Relaxed structures: Ca2LaZn3

Films of Ca2LaZn3 were cut with (110) or (101) faces. Each has the bulk's composition, and bare surfaces. Indices refer to the conventional cell of the ordered crystal (P4/mmm). On the cubic axes of the simpler crystal in which Ca and La aren't told apart, (110) is of the type {110} and (101) is of the type {310}. The in-plane lattice was held at the bulk's, and all atoms relaxed.

Ca2LaZn3 (P4/mmm), relaxed in r2SCAN:
{"group": "P4/mmm", "cell": {"a": 3.649, "c": 11.332}, "sites": [["Ca", "2g", 0, 0, 0.3361], ["La", "1a", 0, 0, 0], ["Zn", "1d", 0.5, 0.5, 0.5], ["Zn", "2h", 0.5, 0.5, 0.174]]}

Ca2LaZn3 (P4/mmm), relaxed in PBEsol:
{"group": "P4/mmm", "cell": {"a": 3.596, "c": 11.19}, "sites": [["Ca", "2g", 0, 0, 0.336], ["La", "1a", 0, 0, 0], ["Zn", "1d", 0.5, 0.5, 0.5], ["Zn", "2h", 0.5, 0.5, 0.1728]]}

The (110) surface of Ca2LaZn3 (P4/mmm), 10.2 Å film, relaxed in r2SCAN:
24
Lattice="11.3319 0 0 0 5.1604 0 0 0 20.6361" pbc="T T F"
La 0 2.58 6.317
Ca 3.801 2.58 6.354
Ca 7.531 2.58 6.354
Zn 1.878 0 6.716
Zn 9.454 0 6.716
Zn 5.666 0 6.75
Zn 1.905 2.58 8.738
Zn 9.426 2.58 8.738
Zn 5.666 2.58 8.792
Ca 3.799 0 9.126
Ca 7.533 0 9.126
La 0 0 9.162
La 0 2.58 11.474
Ca 3.799 2.58 11.51
Ca 7.533 2.58 11.51
Zn 5.666 0 11.844
Zn 1.905 0 11.898
Zn 9.426 0 11.898
Zn 1.878 2.58 13.921
Zn 5.666 2.58 13.886
Zn 9.454 2.58 13.921
La 0 0 14.319
Ca 3.801 0 14.282
Ca 7.531 0 14.282

The (110) surface of Ca2LaZn3 (P4/mmm), 10.2 Å film, relaxed in PBEsol:
24
Lattice="11.1873 0 0 0 5.0862 0 0 0 20.6361" pbc="T T F"
La 0 2.543 6.373
Ca 3.744 2.543 6.385
Ca 7.444 2.543 6.385
Zn 1.821 0 6.779
Zn 5.594 0 6.802
Zn 9.366 0 6.779
Zn 1.881 2.543 8.767
Zn 5.594 2.543 8.807
Zn 9.307 2.543 8.767
Ca 3.744 0 9.144
Ca 7.443 0 9.144
La 0 0 9.225
La 0 2.543 11.411
Ca 3.744 2.543 11.492
Ca 7.443 2.543 11.492
Zn 5.594 0 11.829
Zn 1.881 0 11.869
Zn 9.307 0 11.869
Zn 5.594 2.543 13.834
Zn 1.821 2.543 13.857
Zn 9.366 2.543 13.857
La 0 0 14.263
Ca 3.744 0 14.251
Ca 7.444 0 14.251

The (101) surface of Ca2LaZn3 (P4/mmm), 10.3 Å film, relaxed in r2SCAN:
18
Lattice="11.9049 0 0 0 3.6489 0 0 0 22.1638" pbc="T T F"
Ca 7.093 0 6.535
Zn 2.076 1.824 6.659
Zn 4.632 1.824 7.53
La 11.02 0 7.629
Zn 8.549 1.824 8.598
Ca 2.528 0 8.957
Ca 6.069 0 9.845
Zn 0.168 1.824 9.96
La 9.654 0 11.082
Zn 3.701 1.824 11.082
Zn 7.235 1.824 12.204
Ca 1.333 0 12.319
Ca 4.875 0 13.207
Zn 10.758 1.824 13.566
La 8.287 0 14.534
Zn 2.77 1.824 14.634
Zn 5.326 1.824 15.504
Ca 0.309 0 15.628

The (101) surface of Ca2LaZn3 (P4/mmm), 10.3 Å film, relaxed in PBEsol:
18
Lattice="11.7512 0 0 0 3.5965 0 0 0 22.1638" pbc="T T F"
Ca 7.013 0 6.581
Zn 1.945 1.798 6.712
Zn 4.558 1.798 7.553
La 10.849 0 7.677
Zn 8.422 1.798 8.664
Ca 2.481 0 8.975
Ca 5.979 0 9.847
Zn 0.161 1.798 9.98
La 9.529 0 11.082
Zn 3.653 1.798 11.082
Zn 7.146 1.798 12.184
Ca 1.328 0 12.317
Ca 4.825 0 13.189
Zn 10.636 1.798 13.5
La 8.209 0 14.487
Zn 2.749 1.798 14.611
Zn 5.362 1.798 15.452
Ca 0.294 0 15.583
